Relaxed structures: BeO

Shear strain was applied to BeO between [100] and [001]. The strain is the decrease of the right angle between them, in hundredths of a radian. Only the atoms relaxed in the strained cells.

BeO (P42/mnm), +0.75% shear strain between [100] and [001], relaxed in PBEsol (Quantum ESPRESSO):
{"group": "P2_1/c", "cell": {"a": 2.69, "b": 4.611, "c": 5.321, "beta": 119.94}, "sites": [["Be", "4e", 0.3266, 0.1732, 0.8268], ["O", "4e", 0.3102, 0.6888, 0.3112]]}

BeO (P42/mnm), +0.75% shear strain between [100] and [001], relaxed in PBEsol+D3(BJ) (VASP):
{"group": "P2_1/c", "cell": {"a": 2.678, "b": 4.584, "c": 5.291, "beta": 119.98}, "sites": [["Be", "4e", 0.3265, 0.1733, 0.8267], ["O", "4e", 0.3099, 0.6891, 0.3109]]}

BeO (P42/mnm), +0.75% shear strain between [100] and [001], relaxed in r2SCAN (VASP):
{"group": "P2_1/c", "cell": {"a": 2.686, "b": 4.612, "c": 5.32, "beta": 119.89}, "sites": [["Be", "4e", 0.3262, 0.1737, 0.8263], ["O", "4e", 0.3101, 0.6889, 0.3111]]}

BeO (P42/mnm), +1.5% shear strain between [100] and [001], relaxed in PBEsol (Quantum ESPRESSO):
{"group": "P2_1/c", "cell": {"a": 2.69, "b": 4.611, "c": 5.303, "beta": 119.62}, "sites": [["Be", "4e", 0.3265, 0.1733, 0.8268], ["O", "4e", 0.3092, 0.6887, 0.3112]]}

BeO (P42/mnm), +1.5% shear strain between [100] and [001], relaxed in PBEsol+D3(BJ) (VASP):
{"group": "P2_1/c", "cell": {"a": 2.678, "b": 4.584, "c": 5.274, "beta": 119.66}, "sites": [["Be", "4e", 0.3264, 0.1734, 0.8267], ["O", "4e", 0.3088, 0.689, 0.3109]]}

BeO (P42/mnm), +1.5% shear strain between [100] and [001], relaxed in r2SCAN (VASP):
{"group": "P2_1/c", "cell": {"a": 2.686, "b": 4.612, "c": 5.302, "beta": 119.57}, "sites": [["Be", "4e", 0.3261, 0.1737, 0.8263], ["O", "4e", 0.3091, 0.6889, 0.3111]]}

BeO (P42/mnm), +2.25% shear strain between [100] and [001], relaxed in PBEsol (Quantum ESPRESSO):
{"group": "P2_1/c", "cell": {"a": 2.69, "b": 4.611, "c": 5.286, "beta": 119.29}, "sites": [["Be", "4e", 0.3264, 0.1733, 0.8268], ["O", "4e", 0.3082, 0.6887, 0.3112]]}

BeO (P42/mnm), +2.25% shear strain between [100] and [001], relaxed in PBEsol+D3(BJ) (VASP):
{"group": "P2_1/c", "cell": {"a": 2.678, "b": 4.584, "c": 5.257, "beta": 119.33}, "sites": [["Be", "4e", 0.3263, 0.1734, 0.8267], ["O", "4e", 0.3078, 0.689, 0.3109]]}

BeO (P42/mnm), +2.25% shear strain between [100] and [001], relaxed in r2SCAN (VASP):
{"group": "P2_1/c", "cell": {"a": 2.686, "b": 4.612, "c": 5.285, "beta": 119.25}, "sites": [["Be", "4e", 0.3261, 0.1737, 0.8263], ["O", "4e", 0.3082, 0.6888, 0.3111]]}
